Relaxed structures from a DFT study of K on Ge's site in GeSi (F-43m)

They can include metastable forms and reference structures, such as a clean host or a free molecule. Learned potentials proposed many of the starting structures, and made any amorphous part.

A periodic cell (Ge26KSi27, charge -3), relaxed in r2SCAN:
54
Lattice="-8.3202 0 8.3202 0 8.3202 8.3202 -8.3202 8.3202 0" pbc="T T T"
Ge -5.48 5.529 0.047
Ge -2.739 0.102 2.759
Ge -5.523 2.806 2.788
Ge -8.252 5.537 2.833
Si -6.911 7.048 4.112
Si -9.68 9.809 4.116
Si -4.163 4.261 4.156
Ge -2.802 2.808 5.522
Ge -0.057 5.508 5.478
Ge -11.116 5.607 5.532
Ge -5.55 5.657 5.549
Ge -8.337 8.382 5.527
Ge -5.588 0.124 5.589
Ge -8.395 2.818 5.608
Si -6.926 4.229 6.918
Si -9.717 6.986 6.925
Si -4.108 7.034 6.922
Si -6.911 9.749 6.92
Si -9.735 12.494 6.912
Si -12.53 9.813 6.965
Ge -11.01 2.796 8.259
Ge -2.841 5.51 8.274
Ge -8.316 5.605 8.325
Ge -11.116 8.383 8.302
Ge -5.519 8.375 8.343
Ge -8.319 11.124 8.321
K -8.332 15.356 8.297
Ge -5.638 2.794 8.385
Si -15.539 9.628 9.43
Si -9.714 4.225 9.721
Si -12.531 7.044 9.721
Si -6.911 6.978 9.728
Si -9.722 9.75 9.727
Si -4.106 9.798 9.686
Si -12.521 12.5 9.709
Si -6.908 12.507 9.722
Si -10.458 14.523 10.471
Ge -8.254 2.795 11.019
Ge -13.971 8.523 10.987
Ge -11.093 5.656 11.086
Ge -8.298 8.375 11.118
Ge -11.118 11.123 11.119
Ge -13.831 13.919 11.129
Si -9.72 7.034 12.526
Si -12.471 9.681 12.486
Si -6.963 9.813 12.523
Si -15.244 12.506 12.451
Si -9.718 12.536 12.493
Si -12.49 15.39 12.503
Ge -13.833 11.122 13.846
Ge -10.981 8.509 13.977
Si -14.501 14.529 14.482
Si -12.441 12.508 15.258
Si -9.428 9.652 15.515

A periodic cell (Ge26KSi27, charge -1), relaxed in r2SCAN:
54
Lattice="-8.3202 0 8.3202 0 8.3202 8.3202 -8.3202 8.3202 0" pbc="T T T"
Ge -2.722 0.309 2.718
Ge -5.546 2.909 2.746
Ge -8.373 5.491 2.943
Si -4.144 4.293 4.142
Si -6.944 7.029 4.121
Si -9.642 9.872 4.173
Ge -5.292 0.031 5.298
Ge -2.751 2.91 5.545
Ge -5.542 5.657 5.538
Ge -8.334 8.376 5.536
Ge -8.255 2.678 5.648
Ge -11.041 5.486 5.589
Si -6.893 4.207 6.901
Si -9.697 6.966 6.927
Si -4.12 7.025 6.94
Si -12.434 9.755 6.872
Si -6.935 9.763 6.933
Si -9.687 12.593 6.967
Ge -5.653 2.66 8.261
Ge -10.992 2.813 8.265
Ge -13.829 5.612 8.29
Ge -8.3 5.571 8.305
Ge -11.084 8.363 8.3
Ge -5.536 8.374 8.328
Ge -8.325 11.148 8.326
Ge -2.952 5.475 8.373
K -8.58 15.33 8.53
Si -15.564 9.592 9.413
Si -4.176 9.869 9.638
Si -9.719 4.245 9.72
Si -12.517 7.046 9.71
Si -6.918 6.965 9.699
Si -9.705 9.748 9.713
Si -12.606 12.312 9.671
Si -6.969 12.597 9.689
Si -10.509 14.725 10.509
Ge -8.267 2.809 10.99
Ge -5.579 5.482 11.041
Ge -13.995 8.488 10.98
Ge -11.081 5.684 11.085
Ge -8.289 8.363 11.088
Ge -11.124 11.066 11.135
Si -12.21 15.05 12.213
Si -6.866 9.756 12.442
Si -9.701 7.045 12.52
Si -12.486 9.642 12.498
Si -15.265 12.472 12.466
Si -9.664 12.329 12.607
Ge -8.278 5.607 13.828
Ge -13.846 11.105 13.849
Ge -10.97 8.484 13.999
Si -14.908 15.275 14.915
Si -12.473 12.478 15.271
Si -9.412 9.615 15.553

A periodic cell (Ge26KSi27, charge -2, atomic moments summing to 0.5 μB), relaxed in r2SCAN:
54
Lattice="-8.3202 0 8.3202 0 8.3202 8.3202 -8.3202 8.3202 0" pbc="T T T"
Ge -2.681 0.217 2.687
Ge -5.523 2.882 2.738
Ge -8.354 5.457 2.926
Si -4.135 4.284 4.133
Si -6.945 7.016 4.106
Si -9.642 9.845 4.132
Ge -5.296 0.01 5.305
Ge -2.738 2.884 5.521
Ge -5.538 5.649 5.529
Ge -8.328 8.375 5.524
Ge -8.263 2.686 5.641
Ge -11.058 5.507 5.581
Si -6.893 4.209 6.901
Si -9.7 6.972 6.922
Si -4.109 7.012 6.936
Si -12.453 9.765 6.856
Si -6.925 9.758 6.927
Si -9.679 12.578 6.938
Ge -5.639 2.677 8.273
Ge -10.998 2.815 8.257
Ge -2.929 5.446 8.344
Ge -13.854 5.636 8.264
Ge -8.297 5.582 8.303
Ge -11.095 8.374 8.289
Ge -5.522 8.37 8.327
Ge -8.321 11.142 8.321
K -8.651 15.39 8.627
Si -15.562 9.609 9.393
Si -4.134 9.838 9.645
Si -9.716 4.245 9.715
Si -12.525 7.044 9.699
Si -6.913 6.968 9.706
Si -9.704 9.743 9.711
Si -12.599 12.335 9.683
Si -6.944 12.58 9.683
Si -10.551 14.568 10.54
Ge -8.258 2.817 10.997
Ge -13.999 8.489 10.968
Ge -5.568 5.505 11.069
Ge -11.079 5.69 11.076
Ge -8.283 8.371 11.099
Ge -11.126 11.062 11.136
Si -12.232 15.117 12.241
Si -9.699 7.042 12.523
Si -12.496 9.639 12.501
Si -6.852 9.762 12.46
Si -15.276 12.495 12.47
Si -9.674 12.34 12.607
Ge -8.261 5.634 13.848
Ge -13.846 11.121 13.846
Ge -10.967 8.489 13.998
Si -15.005 15.391 15.002
Si -12.473 12.497 15.279
Si -9.393 9.619 15.555

A periodic cell (Ge26KSi27, charge -2, atomic moments summing to 0.4 μB), relaxed in r2SCAN:
54
Lattice="-8.3202 0 8.3202 0 8.3202 8.3202 -8.3202 8.3202 0" pbc="T T T"
Ge -2.763 0.135 2.771
Ge -5.537 2.826 2.78
Ge -8.275 5.521 2.864
Si -6.911 7.039 4.122
Si -9.678 9.802 4.143
Si -4.159 4.253 4.158
Ge -2.785 2.827 5.538
Ge -11.098 5.572 5.541
Ge -5.543 5.644 5.549
Ge -8.33 8.371 5.536
Ge -5.569 0.147 5.569
Ge -8.368 2.786 5.632
Si -6.921 4.223 6.919
Si -9.713 6.979 6.926
Si -4.115 7.031 6.924
Si -6.916 9.752 6.922
Si -9.715 12.521 6.928
Si -12.502 9.807 6.965
Ge -10.999 2.777 8.275
Ge -13.779 5.518 8.346
Ge -2.867 5.503 8.296
Ge -8.318 5.594 8.322
Ge -11.107 8.371 8.307
Ge -5.532 8.368 8.335
Ge -8.32 11.125 8.321
K -8.322 15.342 8.29
Ge -5.65 2.769 8.366
Si -15.542 9.608 9.424
Si -9.718 4.22 9.721
Si -12.524 7.033 9.717
Si -6.918 6.973 9.719
Si -9.717 9.749 9.722
Si -4.139 9.8 9.679
Si -12.536 12.452 9.702
Si -6.924 12.527 9.709
Si -10.377 14.666 10.392
Ge -8.276 2.768 10.998
Ge -13.973 8.504 10.982
Ge -11.094 5.645 11.089
Ge -8.303 8.367 11.108
Ge -11.118 11.107 11.123
Ge -13.855 13.885 11.106
Si -15.255 12.455 12.428
Si -9.716 7.028 12.521
Si -12.471 9.664 12.487
Si -6.962 9.808 12.498
Si -9.701 12.478 12.52
Si -12.495 15.313 12.498
Ge -8.346 5.503 13.772
Ge -13.833 11.105 13.841
Ge -10.974 8.495 13.981
Si -14.544 14.636 14.535
Si -12.428 12.464 15.26
Si -9.424 9.63 15.53

A periodic cell (Ge63KSi64, charge -1), relaxed in r2SCAN:
128
Lattice="-11.0936 0 11.0936 0 11.0936 11.0936 -11.0936 11.0936 0" pbc="T T T"
Ge -5.527 5.524 0.005
Ge -2.733 0.212 2.733
Ge -5.553 2.794 2.771
Ge -8.33 5.576 2.771
Ge -11.124 8.254 2.906
Si -9.701 9.748 4.143
Si -4.158 4.181 4.156
Si -6.936 6.957 4.16
Si -12.42 12.568 4.169
Ge -8.29 2.77 5.526
Ge -0.004 5.523 5.526
Ge -5.545 5.562 5.545
Ge -8.336 8.335 5.54
Ge -11.102 11.099 5.543
Ge -2.771 2.796 5.551
Ge -13.846 8.283 5.571
Ge -5.554 11.102 5.553
Si -6.929 4.172 6.929
Si -9.707 6.928 6.928
Si -4.161 6.958 6.936
Si -12.479 9.707 6.937
Si -6.937 9.71 6.934
Si -15.254 12.46 6.894
Si -9.71 12.487 6.931
Si -12.485 15.272 6.945
Ge -8.238 0.139 8.238
Ge -5.524 2.773 8.291
Ge -13.863 5.542 8.319
Ge -8.321 5.55 8.322
Ge -2.771 5.576 8.33
Ge -16.651 8.317 8.333
Ge -11.091 8.314 8.319
Ge -5.542 8.335 8.333
Ge -13.87 11.095 8.312
Ge -8.322 11.098 8.322
Ge -11.1 13.868 8.321
Ge -8.322 16.632 8.323
Si -9.701 4.153 9.702
Si -12.479 6.933 9.708
Si -6.928 6.929 9.707
Si -15.255 9.713 9.706
Si -9.705 9.705 9.704
Si -4.146 9.747 9.699
Si -18.001 12.537 9.737
Si -12.483 12.479 9.707
Si -6.932 12.488 9.709
Si -15.244 15.247 9.693
Si -9.711 15.253 9.71
Si -12.482 18.053 9.74
Ge -11.091 5.54 11.091
Ge -19.358 8.3 11.113
Ge -13.869 8.32 11.092
Ge -8.319 8.315 11.091
Ge -2.909 8.251 11.124
Ge -16.64 11.096 11.095
Ge -11.092 11.09 11.094
Ge -5.546 11.098 11.101
Ge -19.484 13.824 11.132
Ge -13.867 13.864 11.095
Ge -8.322 13.868 11.099
Ge -16.698 16.554 11.075
Ge -11.102 16.635 11.101
K -11.294 20.963 11.284
Si -20.987 12.37 12.3
Si -4.172 12.565 12.42
Si -12.481 4.16 12.482
Si -15.261 6.944 12.483
Si -9.708 6.932 12.478
Si -12.483 9.708 12.482
Si -6.937 9.705 12.479
Si -18.047 9.76 12.507
Si -15.261 12.489 12.488
Si -9.706 12.479 12.484
Si -18.073 15.205 12.474
Si -12.493 15.255 12.493
Si -6.946 15.272 12.485
Si -15.346 17.919 12.468
Si -9.741 18.051 12.483
Si -13.286 20.18 13.286
Ge -5.568 8.283 13.847
Ge -19.492 11.194 13.804
Ge -22.119 13.865 13.804
Ge -8.318 5.545 13.864
Ge -13.861 5.559 13.862
Ge -16.649 8.341 13.861
Ge -11.091 8.321 13.868
Ge -13.868 11.098 13.868
Ge -8.312 11.094 13.871
Ge -16.666 13.854 13.88
Ge -11.095 13.864 13.869
Ge -13.887 16.622 13.889
Si -15.098 20.714 15.1
Si -9.692 15.247 15.246
Si -20.797 15.251 15.232
Si -12.482 6.945 15.26
Si -15.26 9.72 15.259
Si -9.706 9.712 15.255
Si -18.047 12.451 15.251
Si -12.49 12.49 15.261
Si -6.894 12.457 15.256
Si -15.267 15.231 15.268
Si -12.467 17.922 15.345
Si -18.043 18.032 15.261
Ge -13.861 8.341 16.649
Ge -11.096 11.096 16.639
Ge -19.416 13.864 16.63
Ge -16.648 16.641 16.647
Ge -16.564 22.1 16.567
Ge -8.334 8.317 16.652
Ge -13.88 13.853 16.669
Ge -11.075 16.556 16.696
Si -12.507 9.761 18.047
Si -15.251 12.448 18.049
Si -9.739 12.536 18.001
Si -18.029 15.242 18.028
Si -20.808 17.99 18.005
Si -15.262 18.029 18.043
Si -18 20.798 18
Si -12.473 15.207 18.071
Ge -11.11 8.303 19.357
Ge -16.629 13.865 19.416
Ge -13.803 11.194 19.494
Ge -11.131 13.829 19.481
Si -20.355 20.514 20.357
Si -15.234 15.249 20.801
Si -18.005 17.991 20.809
Si -12.299 12.376 20.984
Ge -13.804 13.864 22.121

A periodic cell (Ge63KSi64, charge -2, atomic moments summing to 0.5 μB), relaxed in r2SCAN:
128
Lattice="-11.0936 0 11.0936 0 11.0936 11.0936 -11.0936 11.0936 0" pbc="T T T"
Ge -2.733 0.112 2.739
Ge -8.327 5.558 2.774
Ge -11.106 8.227 2.888
Si -9.71 9.732 4.14
Si -12.439 12.534 4.146
Si -4.157 4.16 4.157
Si -6.936 6.945 4.163
Ge -5.543 5.546 5.544
Ge -8.338 8.328 5.538
Ge -11.113 11.089 5.542
Ge -13.86 13.864 5.547
Ge -8.323 13.86 5.542
Ge -11.093 16.621 5.535
Ge -5.557 11.099 5.557
Si -6.931 4.165 6.933
Si -9.711 6.926 6.928
Si -4.162 6.943 6.937
Si -12.488 9.698 6.942
Si -6.936 9.696 6.934
Si -15.261 12.462 6.907
Si -9.715 12.475 6.929
Si -12.485 15.259 6.937
Ge -8.232 0.077 8.233
Ge -8.323 5.549 8.324
Ge -2.77 5.557 8.327
Ge -11.095 8.309 8.323
Ge -5.538 8.328 8.337
Ge -13.874 11.092 8.317
Ge -8.319 11.091 8.319
Ge -16.623 13.863 8.305
Ge -11.098 13.862 8.321
Ge -5.54 13.858 8.325
Ge -8.325 16.635 8.326
Si -9.702 4.15 9.704
Si -12.482 6.923 9.712
Si -6.926 6.924 9.712
Si -15.259 9.707 9.709
Si -9.702 9.699 9.705
Si -4.141 9.731 9.71
Si -18.02 12.518 9.724
Si -12.484 12.474 9.71
Si -6.927 12.473 9.716
Si -15.256 15.253 9.703
Si -9.712 15.25 9.714
Si -12.479 18.038 9.721
Ge -11.098 5.528 11.098
Ge -2.884 8.224 11.104
Ge -19.38 8.309 11.104
Ge -13.87 8.315 11.094
Ge -8.32 8.308 11.097
Ge -16.647 11.094 11.093
Ge -11.094 11.081 11.096
Ge -5.54 11.088 11.114
Ge -19.476 13.822 11.13
Ge -13.873 13.86 11.094
Ge -8.32 13.861 11.1
Ge -16.691 16.568 11.101
Ge -11.105 16.629 11.105
Ge -5.534 16.622 11.095
K -11.43 21.062 11.426
Si -20.972 12.379 12.302
Si -4.144 12.531 12.444
Si -12.486 4.144 12.488
Si -15.263 6.939 12.486
Si -9.711 6.923 12.482
Si -12.486 9.703 12.488
Si -6.939 9.697 12.489
Si -18.055 9.751 12.503
Si -15.266 12.484 12.49
Si -9.707 12.473 12.486
Si -18.074 15.205 12.475
Si -12.494 15.241 12.496
Si -6.938 15.261 12.486
Si -15.333 17.94 12.49
Si -9.723 18.037 12.483
Si -13.354 20.005 13.353
Ge -19.495 11.184 13.808
Ge -22.121 13.85 13.815
Ge -13.864 5.55 13.865
Ge -16.655 8.338 13.862
Ge -11.092 8.314 13.872
Ge -13.873 11.093 13.873
Ge -8.313 11.091 13.876
Ge -16.671 13.848 13.885
Ge -11.092 13.858 13.876
Ge -5.547 13.865 13.861
Ge -19.417 16.627 13.872
Ge -13.888 16.608 13.892
Ge -16.662 19.386 13.874
Si -15.145 20.751 15.149
Si -20.809 15.243 15.241
Si -12.486 6.939 15.265
Si -15.263 9.711 15.265
Si -9.707 9.707 15.26
Si -18.054 12.442 15.254
Si -12.489 12.483 15.268
Si -6.904 12.462 15.264
Si -15.271 15.224 15.274
Si -9.703 15.252 15.258
Si -12.488 17.942 15.336
Si -18.052 18.027 15.264
Ge -11.091 11.095 16.648
Ge -8.304 13.862 16.626
Ge -16.649 16.64 16.65
Ge -16.575 22.125 16.579
Ge -13.861 8.337 16.657
Ge -13.883 13.848 16.674
Ge -11.099 16.571 16.692
Ge -19.426 19.41 16.66
Ge -13.872 19.386 16.668
Si -9.723 12.518 18.023
Si -18.031 15.243 18.033
Si -20.817 18.004 18.018
Si -17.987 20.813 17.988
Si -12.5 9.752 18.055
Si -15.251 12.439 18.056
Si -12.473 15.207 18.073
Si -15.265 18.025 18.055
Ge -11.098 8.312 19.38
Ge -13.871 16.623 19.421
Ge -16.66 19.409 19.429
Ge -13.805 11.183 19.498
Ge -11.127 13.826 19.475
Si -20.509 20.649 20.513
Si -15.241 15.24 20.815
Si -18.018 18.003 20.82
Si -12.298 12.383 20.971
Ge -13.812 13.848 22.125

A periodic cell (Ge63KSi64, charge -1), relaxed in r2SCAN:
128
Lattice="-11.0936 0 11.0936 0 11.0936 11.0936 -11.0936 11.0936 0" pbc="T T T"
Ge -5.522 5.52 0.003
Ge -8.259 8.267 0.038
Ge -2.753 0.114 2.754
Ge -5.552 2.774 2.781
Ge -8.319 5.539 2.783
Ge -5.562 8.337 2.775
Ge -11.078 8.249 2.865
Si -9.705 9.732 4.15
Si -4.16 4.166 4.16
Si -6.939 6.942 4.162
Si -12.452 12.527 4.161
Ge -8.313 2.769 5.545
Ge -5.549 5.55 5.548
Ge -0.002 5.521 5.522
Ge -13.865 8.322 5.548
Ge -8.329 8.334 5.54
Ge -11.105 11.099 5.545
Ge -2.781 2.775 5.552
Ge -2.775 8.338 5.562
Ge -5.552 11.096 5.552
Si -6.936 4.164 6.936
Si -9.712 6.938 6.927
Si -4.163 6.942 6.937
Si -12.488 9.711 6.938
Si -6.938 9.706 6.938
Si -15.27 12.467 6.916
Si -9.711 12.483 6.929
Si -12.485 15.252 6.929
Ge -8.305 0.091 8.306
Ge -5.545 2.77 8.313
Ge -2.783 5.541 8.317
Ge -13.874 5.562 8.318
Ge -8.313 5.573 8.313
Ge -16.656 8.328 8.33
Ge -11.095 8.327 8.318
Ge -5.54 8.334 8.328
Ge -0.038 8.267 8.259
Ge -13.876 11.102 8.317
Ge -8.322 11.1 8.321
Ge -11.1 13.866 8.32
Ge -8.324 16.637 8.324
Ge -11.11 2.777 8.365
Si -9.698 4.191 9.697
Si -12.483 6.945 9.708
Si -6.927 6.938 9.711
Si -15.256 9.711 9.705
Si -9.705 9.708 9.705
Si -4.15 9.731 9.704
Si -18.03 12.517 9.731
Si -12.485 12.478 9.708
Si -6.93 12.483 9.71
Si -15.264 15.248 9.704
Si -9.707 15.245 9.707
Si -12.493 18.008 9.711
Ge -13.834 2.79 11.074
Ge -8.365 2.778 11.109
Ge -11.097 5.559 11.097
Ge -2.865 8.249 11.078
Ge -13.874 8.327 11.097
Ge -8.317 8.327 11.095
Ge -16.648 11.097 11.089
Ge -11.096 11.091 11.095
Ge -5.545 11.098 11.103
Ge -13.873 13.865 11.092
Ge -8.321 13.865 11.101
Ge -16.683 16.596 11.094
Ge -11.099 16.627 11.098
K -11.149 20.987 11.151
Si -20.952 12.477 12.338
Si -12.495 4.191 12.495
Si -15.268 6.943 12.482
Si -9.708 6.945 12.483
Si -18.045 9.738 12.495
Si -12.486 9.71 12.486
Si -6.937 9.711 12.487
Si -15.263 12.482 12.482
Si -9.708 12.477 12.484
Si -4.161 12.526 12.452
Si -18.062 15.238 12.486
Si -12.49 15.244 12.49
Si -6.929 15.251 12.485
Si -15.307 17.972 12.485
Si -9.711 18.009 12.493
Si -13.237 20.101 13.237
Ge -11.074 2.79 13.834
Ge -19.498 11.155 13.795
Ge -13.879 5.576 13.879
Ge -8.319 5.561 13.873
Ge -11.097 8.327 13.874
Ge -5.547 8.323 13.865
Ge -13.872 11.099 13.872
Ge -8.317 11.101 13.876
Ge -16.657 13.864 13.871
Ge -11.092 13.864 13.873
Ge -13.877 16.63 13.877
Si -18.052 12.472 15.238
Si -20.798 15.252 15.235
Si -15.192 20.801 15.193
Si -12.482 6.943 15.268
Si -15.258 9.709 15.258
Si -9.706 9.711 15.256
Si -12.483 12.482 15.263
Si -6.916 12.466 15.27
Si -15.263 15.245 15.262
Si -9.705 15.246 15.264
Si -18.032 18.048 15.261
Si -12.484 17.972 15.308
Ge -11.09 11.097 16.648
Ge -19.417 13.87 16.633
Ge -16.645 16.649 16.645
Ge -16.621 22.139 16.621
Ge -8.329 8.328 16.654
Ge -13.872 13.864 16.657
Ge -11.094 16.595 16.683
Si -12.495 9.738 18.046
Si -9.731 12.517 18.031
Si -18.029 15.252 18.029
Si -20.806 17.995 18.002
Si -15.262 18.048 18.032
Si -18.041 20.817 18.041
Si -15.238 12.472 18.053
Si -12.487 15.238 18.062
Ge -16.634 13.869 19.417
Ge -13.795 11.155 19.499
Si -20.145 20.19 20.145
Si -15.235 15.252 20.797
Si -18.002 17.994 20.808
Si -12.337 12.477 20.953

A periodic cell (Ge63KSi64, charge -2, atomic moments summing to 0.4 μB), relaxed in r2SCAN:
128
Lattice="-11.0936 0 11.0936 0 11.0936 11.0936 -11.0936 11.0936 0" pbc="T T T"
Ge -2.737 0.095 2.738
Ge -8.321 5.554 2.774
Ge -11.096 8.24 2.893
Si -12.441 12.52 4.14
Si -4.155 4.159 4.157
Si -6.936 6.943 4.167
Si -9.695 9.727 4.151
Ge -5.545 5.547 5.547
Ge -8.338 8.325 5.548
Ge -11.107 11.091 5.543
Ge -13.86 13.861 5.543
Ge -8.323 13.866 5.545
Ge -11.091 16.624 5.536
Ge -13.868 8.305 5.568
Ge -5.558 11.092 5.559
Si -6.934 4.161 6.936
Si -9.711 6.917 6.937
Si -4.165 6.942 6.938
Si -12.485 9.699 6.943
Si -6.939 9.692 6.94
Si -15.262 12.462 6.908
Si -9.713 12.475 6.931
Si -12.486 15.253 6.934
Ge -8.225 0.08 8.225
Ge -8.329 5.54 8.331
Ge -2.772 5.554 8.322
Ge -11.095 8.314 8.324
Ge -5.547 8.325 8.34
Ge -13.874 11.095 8.318
Ge -8.32 11.095 8.323
Ge -16.625 13.863 8.307
Ge -11.099 13.866 8.323
Ge -5.543 13.865 8.325
Ge -8.328 16.643 8.33
Si -9.71 4.137 9.711
Si -12.48 6.923 9.711
Si -6.935 6.916 9.712
Si -15.259 9.707 9.709
Si -9.704 9.7 9.706
Si -4.15 9.727 9.697
Si -18.023 12.519 9.726
Si -12.487 12.477 9.711
Si -6.929 12.475 9.716
Si -15.259 15.252 9.704
Si -9.714 15.252 9.716
Si -12.49 18.032 9.726
Ge -11.097 5.533 11.099
Ge -2.892 8.24 11.098
Ge -19.38 8.313 11.107
Ge -13.871 8.318 11.094
Ge -8.322 8.314 11.096
Ge -16.652 11.094 11.094
Ge -11.096 11.087 11.097
Ge -5.541 11.091 11.11
Ge -19.476 13.824 11.139
Ge -13.878 13.863 11.097
Ge -8.322 13.865 11.101
Ge -16.694 16.576 11.101
Ge -11.109 16.632 11.11
Ge -5.533 16.624 11.094
K -11.42 21.082 11.42
Si -20.937 12.364 12.336
Si -4.138 12.522 12.443
Si -12.479 4.132 12.481
Si -15.258 6.931 12.486
Si -9.709 6.923 12.483
Si -18.049 9.744 12.512
Si -12.486 9.702 12.487
Si -6.942 9.699 12.486
Si -15.267 12.478 12.488
Si -9.71 12.476 12.488
Si -18.07 15.205 12.473
Si -12.498 15.241 12.5
Si -6.933 15.253 12.488
Si -15.33 17.95 12.485
Si -9.724 18.031 12.491
Si -13.345 19.994 13.347
Ge -19.467 11.177 13.836
Ge -22.116 13.846 13.816
Ge -13.857 5.542 13.859
Ge -16.648 8.331 13.864
Ge -11.093 8.317 13.872
Ge -5.567 8.305 13.869
Ge -13.874 11.093 13.875
Ge -8.317 11.095 13.876
Ge -16.666 13.855 13.881
Ge -11.096 13.863 13.879
Ge -5.541 13.861 13.861
Ge -19.414 16.628 13.872
Ge -13.886 16.628 13.889
Si -20.809 15.242 15.243
Si -15.159 20.764 15.16
Si -12.485 6.93 15.261
Si -15.262 9.705 15.265
Si -9.707 9.706 15.261
Si -18.038 12.453 15.264
Si -12.487 12.476 15.269
Si -6.907 12.462 15.263
Si -15.264 15.229 15.265
Si -9.703 15.252 15.259
Si -18.044 18.024 15.262
Si -12.482 17.95 15.332
Ge -8.307 13.864 16.626
Ge -16.647 16.637 16.649
Ge -16.583 22.13 16.583
Ge -13.862 8.331 16.652
Ge -11.092 11.093 16.653
Ge -13.88 13.855 16.666
Ge -11.098 16.576 16.696
Ge -19.42 19.414 16.659
Si -15.262 12.451 18.039
Si -9.725 12.519 18.024
Si -18.035 15.246 18.038
Si -20.818 18.007 18.02
Si -15.26 18.024 18.046
Si -17.985 20.811 17.987
Si -12.51 9.744 18.051
Si -12.472 15.205 18.071
Ge -11.106 8.313 19.382
Ge -13.87 16.63 19.416
Ge -16.657 19.415 19.422
Ge -13.834 11.177 19.469
Ge -11.138 13.824 19.477
Si -20.494 20.632 20.496
Si -15.241 15.243 20.81
Si -18.018 18.007 20.819
Si -12.334 12.364 20.939
Ge -13.814 13.847 22.117

A periodic cell (Ge26KSi27, charge -1), relaxed in r2SCAN:
54
Lattice="-8.3202 0 8.3202 0 8.3202 8.3202 -8.3202 8.3202 0" pbc="T T T"
Ge -2.833 2.791 0.055
Ge -5.593 8.273 2.707
Ge -0.097 2.776 2.802
Ge -2.8 5.572 2.775
Si -4.164 4.136 4.137
Si -6.947 6.9 4.093
Si -9.744 9.636 4.128
Ge -2.807 2.695 5.501
Ge -8.263 2.822 5.453
Ge -5.525 5.567 5.503
Ge -8.322 8.271 5.51
Ge -5.529 10.97 5.522
Ge -8.308 13.759 5.526
Ge -2.708 8.259 5.582
Si -6.906 4.184 6.886
Si -9.719 6.892 6.894
Si -4.114 6.893 6.928
Si -12.499 9.645 6.9
Si -6.941 9.646 6.921
Si -9.717 12.394 6.889
Ge -5.473 2.812 8.24
K -8.282 1.131 8.251
Ge -8.324 5.521 8.299
Ge -11.103 8.267 8.294
Ge -5.533 8.265 8.298
Ge -8.32 11.03 8.299
Ge -11.042 13.799 8.292
Ge -5.566 13.788 8.293
Si -9.594 15.17 9.568
Si -9.742 4.185 9.713
Si -12.525 6.901 9.666
Si -6.916 6.888 9.694
Si -9.702 9.649 9.68
Si -4.155 9.648 9.706
Si -12.439 12.425 9.699
Si -6.918 12.406 9.695
Si -14.503 10.51 10.457
Ge -8.316 13.812 11.027
Ge -11.036 16.549 11.002
Ge -8.316 8.264 11.077
Ge -11.101 10.982 11.088
Ge -5.531 11.02 11.098
Ge -13.855 13.802 11.065
Si -15.208 12.367 12.432
Si -9.721 12.433 12.423
Si -9.68 6.889 12.499
Si -12.466 9.549 12.473
Si -6.931 9.655 12.471
Si -12.496 15.198 12.458
Ge -11.097 13.812 13.831
Ge -13.947 16.565 13.916
Si -10.479 10.507 14.465
Si -12.477 12.402 15.201
Si -15.351 15.106 15.309

A periodic cell (Ge26KSi27, charge -1), relaxed in r2SCAN:
54
Lattice="-8.3202 0 8.3202 0 8.3202 8.3202 -8.3202 8.3202 0" pbc="T T T"
Ge -2.904 2.901 0.031
Ge -5.591 8.322 2.756
Si -4.186 4.178 4.137
Si -6.999 6.943 4.1
Si -9.707 9.696 4.105
Ge -2.793 2.746 5.478
Ge -8.24 2.753 5.54
Ge -5.559 5.611 5.497
Ge -8.348 8.315 5.529
Ge -5.549 11.052 5.539
Ge -2.749 8.266 5.65
Ge -8.369 13.905 5.678
Si -12.494 9.652 6.828
Si -6.951 4.24 6.875
Si -9.752 6.94 6.91
Si -6.959 9.699 6.925
Si -9.783 12.444 6.947
Si -4.168 6.891 6.986
Ge -5.595 2.731 8.106
Ge -8.346 5.576 8.309
Ge -11.137 8.317 8.303
Ge -5.575 8.305 8.322
Ge -8.348 11.076 8.312
Ge -5.685 13.917 8.311
Ge -11.236 13.697 8.391
K -8.613 1.075 8.545
Si -9.751 4.23 9.719
Si -12.556 6.949 9.682
Si -6.955 6.933 9.729
Si -9.721 9.68 9.687
Si -4.174 9.703 9.697
Si -6.973 12.47 9.718
Si -9.784 15.017 9.679
Si -12.716 12.225 9.849
Si -14.531 10.503 10.345
Ge -2.737 8.286 11.016
Ge -5.608 5.527 11.134
Ge -11.139 5.611 11.101
Ge -8.351 8.308 11.109
Ge -11.112 10.971 11.124
Ge -5.555 11.076 11.086
Ge -8.385 13.786 11.129
Ge -8.344 2.918 11.181
Si -12.478 15.224 12.443
Si -9.723 6.933 12.53
Si -12.467 9.579 12.537
Si -6.912 9.677 12.47
Si -9.786 12.362 12.559
Si -15.305 12.544 12.614
Ge -11.139 13.839 13.877
Ge -13.928 16.547 13.867
Si -10.479 10.518 14.495
Si -12.604 12.541 15.272
Si -15.422 15.372 15.386
